Al2CO (P-4m2)

Al2CO was built from Al2CS (P-4m2) by replacing S by O.

VASP relaxed the cell in r2SCAN, with PBE PAW potentials (C, O, Al), a 520 eV cutoff, Gaussian smearing of 0.1 eV. That geometry also served for the hybrid HSE06 (VASP).

Computing times, on virtual CPUs of a shared Intel Xeon server
Method | k-points | One run
r2SCAN (VASP) | 9×9×6 | not given
r2SCAN+D3(BJ) (GPAW) | 9×9×6 | 84 s on 2 CPUs
mBEEF (VASP) | 9×9×6 | not given
B3LYP (VASP) | 5×5×3 | not given
HSE06 (VASP) | 5×5×3 | not given
RPA@r2SCAN (VASP) | n/a | not given
One run is the wall time to compute the 4-atom cell from scratch, at fixed geometry with those k-points, plus any analysis of its bands, orbitals and charges, which differs between methods. The RPA's time for a cell covers about twenty starts of its program, on the primitive cell and several k-meshes, which count as one run.

The formation energy's elemental references include diamond-cubic C. A mobility here is the drift mobility that phonons alone allow, with no impurities, defects or alloy disorder; a Hall mobility can be 0.6 to 2 times that. It is from the Boltzmann equation at the r2SCAN geometry, with bands fitted to a separate HSE06 run and spin–orbit coupling added. The phonons and couplings are PBEsol's, as the program for them takes no meta-GGA. The phonons are adjusted to match the speeds of sound and zone-centre vibrations of r2SCAN (VASP), and PBEsol's permittivity is lowered by a rule tuned to measured ones. In tests with r2SCAN the mobility was 0.7 to 1.2 times the highest measured one for the purest crystals (Si, Ge, GaAs and InP). Across 33 crystals this ratio was typically 1.3, as it was with PBEsol, and between 0.8 and 5 in four cases out of five. A change of under about 10% can be numerical.

data_Al2CO
_symmetry_space_group_name_H-M 'P-4m2'
_symmetry_Int_Tables_number 115
_cell_length_a 3.272
_cell_length_b 3.272
_cell_length_c 4.134
_cell_angle_alpha 90
_cell_angle_beta 90
_cell_angle_gamma 90
loop_
_atom_site_label
_atom_site_fract_x
_atom_site_fract_y
_atom_site_fract_z
C1 0 0 0
Al1 0 0.5 0.2395
O1 0.5 0.5 0.5

At 0 K, r2SCAN finds no imaginary vibration at the zone centre. The RPA's numerical error is about 5 meV per atom in a crystal with a clear gap and 15 in one without, or at times three times that, so it doesn't resolve smaller differences. In RPA@r2SCAN (VASP), at the r2SCAN geometry, this crystal's formation energy from the elements is −1.498 eV/atom.

Method | Band gap (eV) | Formation energy (eV/atom) | Volume per atom (Å³) | Electron mobility at 300 K (mean over directions), in cm²/(V s)
r2SCAN | 1.40 | −1.471 | 11.07 | 518
HSE06 | 1.94 | n/a | n/a | n/a

In r2SCAN the gap is indirect; the valence edge is mainly C p; the conduction edge is mainly Al p and O s. The hybrid B3LYP in the program VASP disagrees on the band gap, giving 2.56 eV. Local-orbital PBEsol in the program SIESTA disagrees on the band gap, giving 0.88 eV.